Relaxed structures: CdS

In CdS, one Cd atom in 16 was replaced by Sb or Te. All runs used one cell of 32 atoms, in which the atoms and the lattice relaxed.

Sb substituting for Cd in CdS (F-43m), 1 in 16, relaxed in r2SCAN (VASP):
{"group": "I-43m", "cell": {"a": 11.857}, "sites": [["Cd", "6b", 0, 0, 0.5], ["Cd", "24g", 0.0023, 0.2534, 0.7466], ["S", "8c", 0.1306, 0.1306, 0.1306], ["S", "24g", 0.1242, 0.1242, 0.6253], ["Sb", "2a", 0, 0, 0]]}

Sb substituting for Cd in CdS (F-43m), 1 in 16, relaxed in PBEsol (VASP):
{"group": "I-43m", "cell": {"a": 11.756}, "sites": [["Cd", "6b", 0, 0, 0.5], ["Cd", "24g", 0.0024, 0.2534, 0.7466], ["S", "8c", 0.1308, 0.1308, 0.1308], ["S", "24g", 0.1243, 0.1243, 0.6253], ["Sb", "2a", 0, 0, 0]]}

Te substituting for Cd in CdS (F-43m), 1 in 16, relaxed in r2SCAN (VASP):
{"group": "R3m", "cell": {"a": 16.659, "c": 10.358}, "sites": [["Cd", "9b", 0.0808, 0.1617, 0.6605], ["Cd", "9b", 0.1672, 0.3344, 0.3309], ["Cd", "9b", 0.1677, 0.0839, 0.3404], ["Cd", "18c", 0.0022, 0.2543, 0.9894], ["S", "3a", 0, 0, 0.7396], ["S", "9b", 0.0029, 0.5014, 0.7504], ["S", "9b", 0.0844, 0.1689, 0.4132], ["S", "9b", 0.1821, 0.0911, 0.0914], ["S", "18c", 0.0008, 0.2497, 0.7446], ["Te", "3a", 0, 0, 0.0808]]}

Te substituting for Cd in CdS (F-43m), 1 in 16, relaxed in PBEsol (VASP):
{"group": "R3m", "cell": {"a": 16.514, "c": 10.261}, "sites": [["Cd", "9b", 0.0803, 0.1607, 0.6604], ["Cd", "9b", 0.1671, 0.3342, 0.3311], ["Cd", "9b", 0.1677, 0.0838, 0.3396], ["Cd", "18c", 0.0023, 0.2545, 0.9891], ["S", "3a", 0, 0, 0.7457], ["S", "9b", 0.0027, 0.5013, 0.7504], ["S", "9b", 0.0843, 0.1686, 0.4134], ["S", "9b", 0.1828, 0.0914, 0.091], ["S", "18c", 0.0009, 0.2496, 0.7441], ["Te", "3a", 0, 0, 0.0811]]}
